VMo2C3 (P-6m2)

VMo2C3 was derived from TaMo2C3 (P-6m2; itself made from MoC by substitution) by replacing Ta by V.

PBE: plane-wave DFT (GPAW), gave the structure
SevenNet-l3i5: machine-learned potential, relaxed for itself

Computing times, on virtual CPUs of a shared server
Method | k-points | One run
PBE (GPAW) | 12×12×2 | 3.5 min on 4 CPUs
SevenNet-l3i5 | n/a | 1.3 s on 1 CPU
One run is the wall time to compute the 12-atom cell from scratch, at fixed geometry with those k-points, plus any analysis of its bands, orbitals and charges, which differs between methods.

The density of states is a broadened average over interpolated bands, and can be 20% or more from the value at the Fermi level itself. The formation energy's elemental references include diamond-cubic C.

The crystal is hexagonal (P-6m2). Its primitive cell in extended XYZ format, in Å:
12
Lattice="0 1.4481 -2.5082 0 1.4481 2.5082 16.6281 0 0" pbc="T T T"
C 13.806 1.448 0.836
C 0 1.448 0.836
C 2.822 1.448 0.836
C 5.627 1.448 0.836
C 8.314 1.448 0.836
C 11.001 1.448 0.836
Mo 12.375 0 0
Mo 15.211 0 0
Mo 1.417 0 0
Mo 4.253 0 0
V 7.001 0 0
V 9.627 0 0

At 0 K, SevenNet-l3i5 finds no imaginary vibration in a supercell of 48 atoms.

Property | PBE | SevenNet-l3i5
Formation energy (eV/atom) | −0.167 | −0.234
Volume per atom (Å³) | 10.07 | 10.07
Bulk modulus (GPa) | n/a | 348
Density of states within 0.4 eV of E_F (states/eV per atom) | 0.49 | n/a

It has no band gap in PBE, and the states at the Fermi level are mainly V d and Mo d.